Relaxed structures: AlGaPAs

Hydrostatic pressure was applied to AlGaPAs. The atoms and the lattice relaxed at each pressure.

AlGaPAs (Pmc21), relaxed in PBE+D3 (GPAW):
{"group": "Pmc2_1", "cell": {"a": 3.956, "b": 6.836, "c": 6.509}, "sites": [["Al", "2a", 0, 0.3409, 0.9928], ["As", "2b", 0.5, 0.17, 0.1238], ["Ga", "2b", 0.5, 0.1735, 0.5048], ["P", "2a", 0, 0.3367, 0.6266]]}

AlGaPAs (Pmc21), at 0.5 GPa, relaxed in PBEsol (VASP):
{"group": "Pmc2_1", "cell": {"a": 3.914, "b": 6.775, "c": 6.445}, "sites": [["Al", "2a", 0, 0.3401, 0.9928], ["As", "2b", 0.5, 0.1679, 0.1254], ["Ga", "2b", 0.5, 0.1734, 0.5052], ["P", "2a", 0, 0.3346, 0.6246]]}

AlGaPAs (Pmc21), at 0.5 GPa, relaxed in PBE+D3 (GPAW):
{"group": "Pmc2_1", "cell": {"a": 3.947, "b": 6.821, "c": 6.496}, "sites": [["Al", "2a", 0, 0.3409, 0.9928], ["As", "2b", 0.5, 0.17, 0.1238], ["Ga", "2b", 0.5, 0.1734, 0.5048], ["P", "2a", 0, 0.3366, 0.6266]]}

AlGaPAs (Pmc21), at 1 GPa, relaxed in PBEsol (VASP):
{"group": "Pmc2_1", "cell": {"a": 3.906, "b": 6.761, "c": 6.433}, "sites": [["Al", "2a", 0, 0.3401, 0.9928], ["As", "2b", 0.5, 0.1679, 0.1255], ["Ga", "2b", 0.5, 0.1734, 0.5052], ["P", "2a", 0, 0.3346, 0.6246]]}

AlGaPAs (Pmc21), at 1 GPa, relaxed in PBE+D3 (GPAW):
{"group": "Pmc2_1", "cell": {"a": 3.939, "b": 6.806, "c": 6.483}, "sites": [["Al", "2a", 0, 0.3409, 0.9927], ["As", "2b", 0.5, 0.17, 0.1239], ["Ga", "2b", 0.5, 0.1734, 0.5047], ["P", "2a", 0, 0.3366, 0.6267]]}

AlGaPAs (Pmc21), at 1.5 GPa, relaxed in PBEsol (VASP):
{"group": "Pmc2_1", "cell": {"a": 3.898, "b": 6.747, "c": 6.42}, "sites": [["Al", "2a", 0, 0.3401, 0.9927], ["As", "2b", 0.5, 0.1679, 0.1255], ["Ga", "2b", 0.5, 0.1734, 0.5052], ["P", "2a", 0, 0.3345, 0.6246]]}

AlGaPAs (Pmc21), at 1.5 GPa, relaxed in PBE+D3 (GPAW):
{"group": "Pmc2_1", "cell": {"a": 3.931, "b": 6.792, "c": 6.471}, "sites": [["Al", "2a", 0, 0.3409, 0.9927], ["As", "2b", 0.5, 0.17, 0.1239], ["Ga", "2b", 0.5, 0.1734, 0.5047], ["P", "2a", 0, 0.3366, 0.6267]]}

AlGaPAs (Pmc21), at 2 GPa, relaxed in PBEsol (VASP):
{"group": "Pmc2_1", "cell": {"a": 3.89, "b": 6.734, "c": 6.409}, "sites": [["Al", "2a", 0, 0.3402, 0.9927], ["As", "2b", 0.5, 0.1679, 0.1256], ["Ga", "2b", 0.5, 0.1734, 0.5052], ["P", "2a", 0, 0.3345, 0.6246]]}

AlGaPAs (Pmc21), at 2 GPa, relaxed in PBE+D3 (GPAW):
{"group": "Pmc2_1", "cell": {"a": 3.922, "b": 6.778, "c": 6.459}, "sites": [["Al", "2a", 0, 0.3409, 0.9927], ["As", "2b", 0.5, 0.17, 0.124], ["Ga", "2b", 0.5, 0.1734, 0.5047], ["P", "2a", 0, 0.3365, 0.6267]]}
